Relaxed structures: Sr2InVS6

Hydrostatic pressure was applied to Sr2InVS6. The atoms and the lattice relaxed at each pressure.

Sr2InVS6 (Pmm2), at 2 GPa, relaxed in PBEsol:
{"group": "Pmm2", "cell": {"a": 4.375, "b": 8.194, "c": 6.4}, "sites": [["In", "1b", 0, 0.5, 0.8683], ["S", "1a", 0, 0, 0.4538], ["S", "1b", 0, 0.5, 0.4924], ["S", "1c", 0.5, 0, 0.7518], ["S", "1d", 0.5, 0.5, 0.0531], ["S", "2g", 0, 0.2027, 0.0357], ["Sr", "2h", 0.5, 0.2442, 0.3812], ["V", "1a", 0, 0, 0.8268]]}

Sr2InVS6 (Pmm2), at 4 GPa, relaxed in PBEsol:
{"group": "Pmm2", "cell": {"a": 4.372, "b": 8.041, "c": 6.301}, "sites": [["In", "1b", 0, 0.5, 0.8622], ["S", "1a", 0, 0, 0.4544], ["S", "1b", 0, 0.5, 0.4825], ["S", "1c", 0.5, 0, 0.7558], ["S", "1d", 0.5, 0.5, 0.0451], ["S", "2g", 0, 0.2048, 0.0426], ["Sr", "2h", 0.5, 0.2447, 0.3827], ["V", "1a", 0, 0, 0.8295]]}

Sr2InVS6 (Pmm2), at 8 GPa, relaxed in PBEsol:
{"group": "Pmm2", "cell": {"a": 4.368, "b": 7.79, "c": 6.137}, "sites": [["In", "1b", 0, 0.5, 0.8515], ["S", "1a", 0, 0, 0.4547], ["S", "1b", 0, 0.5, 0.4659], ["S", "1c", 0.5, 0, 0.7659], ["S", "1d", 0.5, 0.5, 0.0317], ["S", "2g", 0, 0.2085, 0.0528], ["Sr", "2h", 0.5, 0.2452, 0.3857], ["V", "1a", 0, 0, 0.8332]]}
